Relaxed structures: HfAl3

Films of HfAl3 with (100) faces were cut to different thicknesses. Each has the bulk's composition, and bare surfaces. The in-plane lattice was held at the bulk's, and all atoms relaxed.

HfAl3 (I4/mmm), relaxed in LDA:
{"group": "I4/mmm", "cell": {"a": 3.93, "c": 16.887}, "sites": [["Al", "4c", 0, 0.5, 0], ["Al", "4d", 0, 0.5, 0.25], ["Al", "4e", 0, 0, 0.3751], ["Hf", "4e", 0, 0, 0.1194]]}

The (100) surface of HfAl3 (I4/mmm), 3.9 Å film, relaxed in LDA:
16
Lattice="16.8864 0 0 0 3.9296 0 0 0 14.9651" pbc="T T F"
Al 8.443 0 6.085
Hf 6.459 1.965 6.425
Hf 10.428 1.965 6.425
Al 0 0 6.569
Al 1.793 1.965 6.645
Al 15.093 1.965 6.645
Al 4.355 0 6.668
Al 12.532 0 6.668
Al 6.65 0 8.32
Al 10.236 0 8.32
Al 4.089 1.965 8.297
Al 12.798 1.965 8.297
Al 8.443 1.965 8.396
Hf 1.985 0 8.54
Hf 14.902 0 8.54
Al 0 1.965 8.88

The (100) surface of HfAl3 (I4/mmm), 5.9 Å film, relaxed in LDA:
24
Lattice="16.8864 0 0 0 3.9296 0 0 0 16.9302" pbc="T T F"
Al 0 0 6.39
Al 8.443 0 6.399
Al 4.234 0 6.532
Al 12.652 0 6.532
Al 2.139 1.965 6.49
Hf 6.399 1.965 6.529
Hf 10.488 1.965 6.529
Al 14.747 1.965 6.49
Hf 1.981 0 8.465
Al 6.371 0 8.465
Al 10.515 0 8.465
Hf 14.905 0 8.465
Al 0 1.965 8.465
Al 4.197 1.965 8.465
Al 8.443 1.965 8.465
Al 12.69 1.965 8.465
Al 4.234 0 10.398
Al 12.652 0 10.398
Al 2.139 1.965 10.44
Hf 6.399 1.965 10.401
Hf 10.488 1.965 10.401
Al 14.747 1.965 10.44
Al 0 0 10.54
Al 8.443 0 10.531

The (100) surface of HfAl3 (I4/mmm), 7.9 Å film, relaxed in LDA:
32
Lattice="16.8864 0 0 0 3.9296 0 0 0 18.8953" pbc="T T F"
Al 0 0 6.387
Al 8.443 0 6.368
Al 4.201 0 6.543
Al 12.685 0 6.543
Al 2.114 1.965 6.47
Hf 6.377 1.965 6.511
Hf 10.51 1.965 6.511
Al 14.773 1.965 6.47
Al 6.357 0 8.442
Al 10.53 0 8.442
Al 8.443 1.965 8.399
Hf 1.971 0 8.483
Hf 14.916 0 8.483
Al 0 1.965 8.459
Al 4.207 1.965 8.462
Al 12.679 1.965 8.462
Al 4.236 0 10.433
Al 8.443 0 10.436
Al 12.65 0 10.433
Hf 6.472 1.965 10.412
Hf 10.414 1.965 10.412
Al 0 0 10.496
Al 2.086 1.965 10.453
Al 14.8 1.965 10.453
Hf 2.067 0 12.384
Al 6.329 0 12.425
Al 10.557 0 12.425
Hf 14.82 0 12.384
Al 4.242 1.965 12.352
Al 12.645 1.965 12.352
Al 0 1.965 12.527
Al 8.443 1.965 12.508

The (100) surface of HfAl3 (I4/mmm), 9.8 Å film, relaxed in LDA:
40
Lattice="16.8864 0 0 0 3.9296 0 0 0 20.8604" pbc="T T F"
Al 0 0 6.334
Al 8.443 0 6.362
Al 4.206 0 6.54
Al 12.68 0 6.54
Al 2.13 1.965 6.453
Hf 6.372 1.965 6.518
Hf 10.514 1.965 6.518
Al 14.757 1.965 6.453
Al 6.341 0 8.437
Al 10.545 0 8.437
Al 0 1.965 8.41
Al 8.443 1.965 8.393
Hf 1.977 0 8.469
Hf 14.91 0 8.469
Al 4.211 1.965 8.467
Al 12.676 1.965 8.467
Al 0 0 10.43
Al 4.244 0 10.43
Al 8.443 0 10.43
Al 12.643 0 10.43
Al 2.108 1.965 10.43
Hf 6.472 1.965 10.43
Hf 10.414 1.965 10.43
Al 14.779 1.965 10.43
Hf 1.977 0 12.392
Al 6.341 0 12.423
Al 10.545 0 12.423
Hf 14.91 0 12.392
Al 4.211 1.965 12.393
Al 12.676 1.965 12.393
Al 0 1.965 12.45
Al 8.443 1.965 12.468
Al 4.206 0 14.321
Al 12.68 0 14.321
Hf 6.372 1.965 14.342
Hf 10.514 1.965 14.342
Al 2.13 1.965 14.407
Al 14.757 1.965 14.407
Al 0 0 14.526
Al 8.443 0 14.499
